Relaxed structures: Ga2AlPAs2

Biaxial strain was applied to Ga2AlPAs2 in the (001) plane. Positive strain is tensile. Indices refer to the conventional cell of the ordered crystal (Cm). The atoms and the rest of the lattice relaxed, so that the only stress is the imposed one.

Ga2AlPAs2 (Cm), -2% biaxial strain in the (001) plane, relaxed in PBEsol (VASP):
{"group": "Cm", "cell": {"a": 12.854, "b": 3.876, "c": 5.666, "beta": 114.95}, "sites": [["Al", "2a", 0.3297, 0, 0.3348], ["As", "2a", 0.0001, 0.5, 0.7506], ["As", "2a", 0.3316, 0.5, 0.0793], ["Ga", "2a", 0.0058, 0, 0.0122], ["Ga", "2a", 0.167, 0.5, 0.6558], ["P", "2a", 0.1658, 0, 0.4173]]}

Ga2AlPAs2 (Cm), -1% biaxial strain in the (001) plane, relaxed in PBEsol (VASP):
{"group": "Cm", "cell": {"a": 12.985, "b": 3.916, "c": 5.629, "beta": 115.09}, "sites": [["Al", "2a", 0.3292, 0, 0.3344], ["As", "2a", 0.0005, 0.5, 0.7507], ["As", "2a", 0.3322, 0.5, 0.0803], ["Ga", "2a", 0.0053, 0, 0.0114], ["Ga", "2a", 0.1667, 0.5, 0.6556], ["P", "2a", 0.1661, 0, 0.4176]]}

Ga2AlPAs2 (Cm), +1% biaxial strain in the (001) plane, relaxed in PBEsol (VASP):
{"group": "Cm", "cell": {"a": 13.152, "b": 3.995, "c": 5.555, "beta": 114.44}, "sites": [["Al", "2a", 0.3283, 0, 0.323], ["As", "2a", 0.0011, 0.5, 0.2515], ["As", "2a", 0.3332, 0.5, 0.584], ["Ga", "2a", 0.0046, 0, 0.999], ["Ga", "2a", 0.1663, 0.5, 0.6774], ["P", "2a", 0.1666, 0, 0.915]]}

Ga2AlPAs2 (Cm), +2% biaxial strain in the (001) plane, relaxed in PBEsol (VASP):
{"group": "Cm", "cell": {"a": 13.189, "b": 4.035, "c": 5.517, "beta": 113.64}, "sites": [["Al", "2a", 0.3279, 0, 0.3226], ["As", "2a", 0.0013, 0.5, 0.252], ["As", "2a", 0.3336, 0.5, 0.5839], ["Ga", "2a", 0.0043, 0, 0.9991], ["Ga", "2a", 0.1662, 0.5, 0.6772], ["P", "2a", 0.1668, 0, 0.9153]]}

Ga2AlPAs2 (Cm), +2% biaxial strain in the (001) plane, other dimensions held, relaxed in PBEsol (VASP):
{"group": "Cm", "cell": {"a": 13.226, "b": 4.035, "c": 5.612, "beta": 114.25}, "sites": [["Al", "2a", 0.3281, 0, 0.3231], ["As", "2a", 0.0012, 0.5, 0.2514], ["As", "2a", 0.3333, 0.5, 0.5838], ["Ga", "2a", 0.0044, 0, 0.9992], ["Ga", "2a", 0.1662, 0.5, 0.6773], ["P", "2a", 0.1667, 0, 0.9153]]}
